Relaxed structures: MgSiO3

In MgSiO3, one Mg atom in 14 was replaced by Se or W. All runs used one cell of 70 atoms, in which the atoms and the lattice relaxed.

W substituting for Mg in MgSiO3 (R-3), 1 in 14, spin-polarized, relaxed in r2SCAN:
{"group": "R3", "cell": {"a": 12.523, "c": 13.716}, "sites": [["Mg", "3a", 0, 0, 0.8591], ["Mg", "9b", 0.0484, 0.2384, 0.5276], ["Mg", "9b", 0.0488, 0.2388, 0.8055], ["Mg", "9b", 0.1425, 0.7164, 0.1411], ["Mg", "9b", 0.1454, 0.7145, 0.8578], ["O", "9b", 0.0012, 0.6516, 0.4053], ["O", "9b", 0.0175, 0.3368, 0.9264], ["O", "9b", 0.0307, 0.9027, 0.7391], ["O", "9b", 0.0348, 0.5551, 0.9276], ["O", "9b", 0.0461, 0.5882, 0.259], ["O", "9b", 0.0505, 0.8902, 0.0661], ["O", "9b", 0.0627, 0.572, 0.5902], ["O", "9b", 0.0635, 0.9216, 0.4128], ["O", "9b", 0.1236, 0.3773, 0.0738], ["O", "9b", 0.1295, 0.0338, 0.2695], ["O", "9b", 0.1416, 0.0628, 0.5939], ["O", "9b", 0.1454, 0.3664, 0.4066], ["O", "9b", 0.1582, 0.3973, 0.7367], ["O", "9b", 0.1619, 0.0506, 0.9232], ["Si", "3a", 0, 0, 0.3534], ["Si", "3a", 0, 0, 0.658], ["Si", "9b", 0.0463, 0.2384, 0.0055], ["Si", "9b", 0.0485, 0.2398, 0.3276], ["Si", "9b", 0.1419, 0.7134, 0.655], ["Si", "9b", 0.1424, 0.7141, 0.3418], ["W", "3a", 0, 0, 0.1529]]}

W substituting for Mg in MgSiO3 (R-3), 1 in 14, spin-polarized, relaxed in PBEsol:
{"group": "R3", "cell": {"a": 12.559, "c": 13.737}, "sites": [["Mg", "3a", 0, 0, 0.1401], ["Mg", "9b", 0.0479, 0.8122, 0.8086], ["Mg", "9b", 0.0497, 0.8092, 0.5261], ["Mg", "9b", 0.1432, 0.4279, 0.8617], ["Mg", "9b", 0.1433, 0.4282, 0.1384], ["O", "9b", 0.0037, 0.3514, 0.4073], ["O", "9b", 0.0164, 0.6823, 0.9277], ["O", "9b", 0.0328, 0.4787, 0.9264], ["O", "9b", 0.0335, 0.1288, 0.731], ["O", "9b", 0.044, 0.4568, 0.2594], ["O", "9b", 0.0506, 0.1623, 0.0772], ["O", "9b", 0.0631, 0.1417, 0.4063], ["O", "9b", 0.0638, 0.4915, 0.5966], ["O", "9b", 0.1243, 0.7448, 0.0746], ["O", "9b", 0.1277, 0.0973, 0.2606], ["O", "9b", 0.142, 0.0781, 0.587], ["O", "9b", 0.1462, 0.7783, 0.4059], ["O", "9b", 0.1576, 0.7614, 0.7428], ["O", "9b", 0.1589, 0.1088, 0.9336], ["Si", "3a", 0, 0, 0.3419], ["Si", "3a", 0, 0, 0.6468], ["Si", "9b", 0.0469, 0.8088, 0.0115], ["Si", "9b", 0.0474, 0.809, 0.325], ["Si", "9b", 0.1413, 0.4284, 0.6613], ["Si", "9b", 0.1422, 0.427, 0.339], ["W", "3a", 0, 0, 0.8468]]}

W substituting for Mg in MgSiO3 (R-3), 1 in 14, spin-polarized, relaxed in r2SCAN+rVV10:
{"group": "R3", "cell": {"a": 12.504, "c": 13.675}, "sites": [["Mg", "3a", 0, 0, 0.1411], ["Mg", "9b", 0.0477, 0.812, 0.8092], ["Mg", "9b", 0.0498, 0.8092, 0.5254], ["Mg", "9b", 0.1432, 0.4278, 0.861], ["Mg", "9b", 0.1433, 0.4282, 0.1392], ["O", "9b", 0.0034, 0.3508, 0.4071], ["O", "9b", 0.0161, 0.6816, 0.9278], ["O", "9b", 0.0332, 0.4786, 0.9265], ["O", "9b", 0.0341, 0.1298, 0.7306], ["O", "9b", 0.044, 0.457, 0.2593], ["O", "9b", 0.0505, 0.1617, 0.0769], ["O", "9b", 0.0628, 0.1416, 0.4063], ["O", "9b", 0.0638, 0.4915, 0.5964], ["O", "9b", 0.1246, 0.7452, 0.0745], ["O", "9b", 0.1281, 0.0972, 0.2607], ["O", "9b", 0.142, 0.0785, 0.587], ["O", "9b", 0.1463, 0.7781, 0.4059], ["O", "9b", 0.1573, 0.7614, 0.7433], ["O", "9b", 0.1604, 0.1099, 0.9338], ["Si", "3a", 0, 0, 0.3422], ["Si", "3a", 0, 0, 0.6464], ["Si", "9b", 0.0467, 0.8085, 0.0118], ["Si", "9b", 0.0474, 0.8091, 0.3247], ["Si", "9b", 0.1412, 0.4282, 0.6611], ["Si", "9b", 0.1421, 0.427, 0.3392], ["W", "3a", 0, 0, 0.8471]]}
